Relaxed structures: InAl3O6

In InAl3O6, a fraction x of the Al atoms was replaced by Ga. Every composition used one cell of 10 atoms with 3 of these sites, and the atoms and the lattice relaxed.

InAl3O6 (Cm), relaxed in HSE06 (our DFT code):
{"group": "Cm", "cell": {"a": 12.256, "b": 3.036, "c": 5.8, "beta": 102.84}, "sites": [["Al", "2a", 0.085, 0, 0.7907], ["Al", "2a", 0.3479, 0, 0.692], ["Al", "2a", 0.402, 0.5, 0.1984], ["In", "2a", 0.1543, 0.5, 0.3218], ["O", "2a", 0.0073, 0.5, 0.7389], ["O", "2a", 0.162, 0, 0.0812], ["O", "2a", 0.1802, 0, 0.5966], ["O", "2a", 0.3357, 0.5, 0.4473], ["O", "2a", 0.3482, 0.5, 0.8887], ["O", "2a", 0.4773, 0, 0.2443]]}

InAl3O6 (Cm), relaxed in SOGGA (VASP):
{"group": "Cm", "cell": {"a": 12.21, "b": 3.043, "c": 5.822, "beta": 103.08}, "sites": [["Al", "2a", 0.0856, 0, 0.792], ["Al", "2a", 0.3473, 0, 0.6911], ["Al", "2a", 0.3996, 0.5, 0.197], ["In", "2a", 0.1536, 0.5, 0.3211], ["O", "2a", 0.0073, 0.5, 0.741], ["O", "2a", 0.1671, 0, 0.0818], ["O", "2a", 0.18, 0, 0.5957], ["O", "2a", 0.3363, 0.5, 0.4502], ["O", "2a", 0.3468, 0.5, 0.8869], ["O", "2a", 0.4764, 0, 0.2432]]}

InAl3O6 (Cm), relaxed in r2SCAN+rVV10 (our DFT code):
{"group": "Cm", "cell": {"a": 12.21, "b": 3.032, "c": 5.802, "beta": 102.93}, "sites": [["Al", "2a", 0.0855, 0, 0.791], ["Al", "2a", 0.3474, 0, 0.6921], ["Al", "2a", 0.4009, 0.5, 0.198], ["In", "2a", 0.1541, 0.5, 0.3211], ["O", "2a", 0.0072, 0.5, 0.7401], ["O", "2a", 0.1647, 0, 0.0804], ["O", "2a", 0.1801, 0, 0.5962], ["O", "2a", 0.3361, 0.5, 0.4487], ["O", "2a", 0.3471, 0.5, 0.8886], ["O", "2a", 0.477, 0, 0.2437]]}

InAl3O6 (Cm), relaxed in LDA (SIESTA):
{"group": "Cm", "cell": {"a": 12.029, "b": 3.028, "c": 5.807, "beta": 103.74}, "sites": [["Al", "2a", 0.0878, 0, 0.794], ["Al", "2a", 0.3474, 0, 0.6902], ["Al", "2a", 0.3944, 0.5, 0.1945], ["In", "2a", 0.1512, 0.5, 0.3185], ["O", "2a", 0.009, 0.5, 0.7464], ["O", "2a", 0.1752, 0, 0.0835], ["O", "2a", 0.1793, 0, 0.5926], ["O", "2a", 0.3372, 0.5, 0.4544], ["O", "2a", 0.3453, 0.5, 0.8838], ["O", "2a", 0.473, 0, 0.2422]]}

InAl2GaO6 (Cm), relaxed in HSE06 (our DFT code):
{"group": "Cm", "cell": {"a": 12.351, "b": 3.068, "c": 5.84, "beta": 102.86}, "sites": [["Al", "2a", 0.346, 0, 0.6923], ["Al", "2a", 0.4023, 0.5, 0.1986], ["Ga", "2a", 0.0846, 0, 0.7925], ["In", "2a", 0.155, 0.5, 0.3229], ["O", "2a", 0.0014, 0.5, 0.7348], ["O", "2a", 0.1668, 0, 0.0899], ["O", "2a", 0.1829, 0, 0.5919], ["O", "2a", 0.3359, 0.5, 0.446], ["O", "2a", 0.3472, 0.5, 0.8892], ["O", "2a", 0.4779, 0, 0.2419]]}

InAl2GaO6 (Cm), relaxed in r2SCAN (our DFT code):
{"group": "Cm", "cell": {"a": 12.348, "b": 3.067, "c": 5.844, "beta": 102.84}, "sites": [["Al", "2a", 0.0983, 0, 0.8016], ["Al", "2a", 0.1542, 0.5, 0.3076], ["Ga", "2a", 0.4152, 0.5, 0.2072], ["In", "2a", 0.3453, 0, 0.6775], ["O", "2a", 0.0224, 0.5, 0.7586], ["O", "2a", 0.1532, 0, 0.1107], ["O", "2a", 0.1639, 0, 0.5532], ["O", "2a", 0.3171, 0.5, 0.4079], ["O", "2a", 0.3316, 0.5, 0.9109], ["O", "2a", 0.4987, 0, 0.2646]]}

InAl2GaO6 (Cm), relaxed in SOGGA (VASP):
{"group": "Cm", "cell": {"a": 12.307, "b": 3.069, "c": 5.853, "beta": 103.04}, "sites": [["Al", "2a", 0.3455, 0, 0.691], ["Al", "2a", 0.3996, 0.5, 0.197], ["Ga", "2a", 0.0856, 0, 0.7951], ["In", "2a", 0.1537, 0.5, 0.3221], ["O", "2a", 0.0019, 0.5, 0.7371], ["O", "2a", 0.1728, 0, 0.0904], ["O", "2a", 0.1822, 0, 0.5909], ["O", "2a", 0.3363, 0.5, 0.4493], ["O", "2a", 0.3457, 0.5, 0.887], ["O", "2a", 0.4767, 0, 0.2404]]}

InAl2GaO6 (Cm), relaxed in r2SCAN+rVV10 (our DFT code):
{"group": "Cm", "cell": {"a": 12.305, "b": 3.061, "c": 5.835, "beta": 102.9}, "sites": [["Al", "2a", 0.3455, 0, 0.6922], ["Al", "2a", 0.401, 0.5, 0.1982], ["Ga", "2a", 0.0851, 0, 0.7933], ["In", "2a", 0.1545, 0.5, 0.3221], ["O", "2a", 0.0013, 0.5, 0.7361], ["O", "2a", 0.1701, 0, 0.0891], ["O", "2a", 0.1826, 0, 0.5914], ["O", "2a", 0.3362, 0.5, 0.4477], ["O", "2a", 0.346, 0.5, 0.889], ["O", "2a", 0.4775, 0, 0.241]]}

InAl2GaO6 (Cm), relaxed in LDA (SIESTA):
{"group": "Cm", "cell": {"a": 12.119, "b": 3.056, "c": 5.849, "beta": 103.81}, "sites": [["Al", "2a", 0.3457, 0, 0.6897], ["Al", "2a", 0.3938, 0.5, 0.194], ["Ga", "2a", 0.0887, 0, 0.7976], ["In", "2a", 0.1512, 0.5, 0.3189], ["O", "2a", 0.0036, 0.5, 0.7442], ["O", "2a", 0.1811, 0, 0.5863], ["O", "2a", 0.182, 0, 0.0934], ["O", "2a", 0.3374, 0.5, 0.4539], ["O", "2a", 0.3434, 0.5, 0.8832], ["O", "2a", 0.4731, 0, 0.2387]]}

InAlGa2O6 (Cm), relaxed in HSE06 (our DFT code):
{"group": "Cm", "cell": {"a": 12.426, "b": 3.091, "c": 5.913, "beta": 103.33}, "sites": [["Al", "2a", 0.1542, 0.5, 0.3094], ["Ga", "2a", 0.1003, 0, 0.8032], ["Ga", "2a", 0.4143, 0.5, 0.208], ["In", "2a", 0.3441, 0, 0.6779], ["O", "2a", 0.0174, 0.5, 0.7533], ["O", "2a", 0.1554, 0, 0.1204], ["O", "2a", 0.1656, 0, 0.5467], ["O", "2a", 0.3182, 0.5, 0.4099], ["O", "2a", 0.3323, 0.5, 0.91], ["O", "2a", 0.4981, 0, 0.2613]]}

InAlGa2O6 (Cm), relaxed in r2SCAN (our DFT code):
{"group": "Cm", "cell": {"a": 12.405, "b": 3.09, "c": 5.918, "beta": 103.32}, "sites": [["Al", "2a", 0.3457, 0, 0.6908], ["Ga", "2a", 0.0861, 0, 0.7926], ["Ga", "2a", 0.3985, 0.5, 0.1962], ["In", "2a", 0.1556, 0.5, 0.3216], ["O", "2a", 0.0019, 0.5, 0.7398], ["O", "2a", 0.1698, 0, 0.0893], ["O", "2a", 0.1817, 0, 0.5899], ["O", "2a", 0.3348, 0.5, 0.4547], ["O", "2a", 0.3439, 0.5, 0.8794], ["O", "2a", 0.482, 0, 0.2457]]}

InAlGa2O6 (Cm), relaxed in r2SCAN+rVV10 (our DFT code):
{"group": "Cm", "cell": {"a": 12.354, "b": 3.083, "c": 5.908, "beta": 103.38}, "sites": [["Al", "2a", 0.3454, 0, 0.6907], ["Ga", "2a", 0.0864, 0, 0.7929], ["Ga", "2a", 0.3977, 0.5, 0.1958], ["In", "2a", 0.1554, 0.5, 0.321], ["O", "2a", 0.002, 0.5, 0.7409], ["O", "2a", 0.1717, 0, 0.0893], ["O", "2a", 0.1815, 0, 0.5891], ["O", "2a", 0.335, 0.5, 0.4556], ["O", "2a", 0.3431, 0.5, 0.8791], ["O", "2a", 0.4818, 0, 0.2455]]}

InGa3O6 (Cm), relaxed in HSE06 (our DFT code):
{"group": "Cm", "cell": {"a": 12.61, "b": 3.132, "c": 5.934, "beta": 103.01}, "sites": [["Ga", "2a", 0.0863, 0, 0.7919], ["Ga", "2a", 0.346, 0, 0.6917], ["Ga", "2a", 0.4039, 0.5, 0.2016], ["In", "2a", 0.1561, 0.5, 0.3197], ["O", "2a", 0.0056, 0.5, 0.7399], ["O", "2a", 0.1641, 0, 0.0898], ["O", "2a", 0.1779, 0, 0.5837], ["O", "2a", 0.3328, 0.5, 0.4465], ["O", "2a", 0.3437, 0.5, 0.8879], ["O", "2a", 0.4835, 0, 0.2473]]}

InGa3O6 (Cm), relaxed in SOGGA (VASP):
{"group": "Cm", "cell": {"a": 12.562, "b": 3.135, "c": 5.931, "beta": 103.0}, "sites": [["Ga", "2a", 0.0975, 0, 0.7997], ["Ga", "2a", 0.1544, 0.5, 0.3082], ["Ga", "2a", 0.4133, 0.5, 0.2064], ["In", "2a", 0.3443, 0, 0.681], ["O", "2a", 0.0172, 0.5, 0.7548], ["O", "2a", 0.1587, 0, 0.1129], ["O", "2a", 0.1665, 0, 0.5507], ["O", "2a", 0.3225, 0.5, 0.4172], ["O", "2a", 0.3313, 0.5, 0.9105], ["O", "2a", 0.4943, 0, 0.2586]]}

InGa3O6 (Cm), relaxed in r2SCAN+rVV10 (our DFT code):
{"group": "Cm", "cell": {"a": 12.518, "b": 3.125, "c": 5.927, "beta": 103.1}, "sites": [["Ga", "2a", 0.087, 0, 0.7928], ["Ga", "2a", 0.3455, 0, 0.692], ["Ga", "2a", 0.4022, 0.5, 0.2006], ["In", "2a", 0.1559, 0.5, 0.3186], ["O", "2a", 0.0056, 0.5, 0.7421], ["O", "2a", 0.1683, 0, 0.089], ["O", "2a", 0.1775, 0, 0.5826], ["O", "2a", 0.3337, 0.5, 0.4492], ["O", "2a", 0.3414, 0.5, 0.8875], ["O", "2a", 0.4829, 0, 0.2456]]}

InGa3O6 (Cm), relaxed in LDA (SIESTA):
{"group": "Cm", "cell": {"a": 12.424, "b": 3.132, "c": 5.919, "beta": 103.33}, "sites": [["Ga", "2a", 0.0888, 0, 0.796], ["Ga", "2a", 0.3456, 0, 0.6916], ["Ga", "2a", 0.3993, 0.5, 0.1983], ["In", "2a", 0.1548, 0.5, 0.3177], ["O", "2a", 0.0068, 0.5, 0.7452], ["O", "2a", 0.1748, 0, 0.0917], ["O", "2a", 0.1769, 0, 0.5797], ["O", "2a", 0.3341, 0.5, 0.4527], ["O", "2a", 0.3379, 0.5, 0.8846], ["O", "2a", 0.481, 0, 0.2426]]}
